Tetragonal W2CrMoO12 from first principles

This crystal was derived from WMoO6 (Fm-3m; itself made from WO3 by substitution) by rearranging the Mo and W atoms into a pattern of space group P4/mmm, then replacing 50% of the Mo by Cr in an ordered pattern.

VASP relaxed the cell in r2SCAN, with PBE PAW potentials (O, Cr, Mo_sv, W_sv), a 520 eV cutoff, Gaussian smearing of 0.02 eV. A copy was also relaxed with PBE (VASP) and the machine-learned potential PET-OMat-S.

Computing times, on virtual CPUs of a shared server
Method | k-points | One run
r2SCAN (VASP) | 5×5×5 | not given
r2SCAN (GPAW) | 5×5×5 | 20 min on 8 CPUs
PBE (VASP) | 5×5×5 | not given
LAK (VASP) | 5×5×5 | not given
PET-OMat-S | n/a | under 1 s on 1 CPU
One run is the wall time to compute the 16-atom cell from scratch, at fixed geometry with those k-points, plus any analysis of its bands, orbitals and charges, which differs between methods.

A machine-learned potential finds that this structure, once disturbed, distorts and gains at least 75 meV per atom. The properties listed below are for a state with no moment on Cr.

data_W2CrMoO12
_symmetry_space_group_name_H-M 'I4/mmm'
_symmetry_Int_Tables_number 139
_cell_length_a 7.512
_cell_length_b 7.512
_cell_length_c 7.543
_cell_angle_alpha 90
_cell_angle_beta 90
_cell_angle_gamma 90
loop_
_atom_site_label
_atom_site_fract_x
_atom_site_fract_y
_atom_site_fract_z
O1 0 0 0.2534
O2 0 0.5 0.25
O3 0.2472 0.5 0
O4 0 0.2397 0
Cr1 0 0 0
Mo1 0 0 0.5
W1 0 0.5 0

Cr has 6 O at 1.80 to 1.91 Å; Mo has 6 O at 1.86 to 1.90 Å; W has 6 O at 1.86 to 1.96 Å.

At 0 K, PET-OMat-S finds it unstable against strain.

Property | r2SCAN | PBE | PET-OMat-S
Formation energy (eV/atom) | −1.896 | −1.823 | n/a
Volume per atom (Å³) | 13.30 | 13.58 | 13.96

It has no band gap in r2SCAN.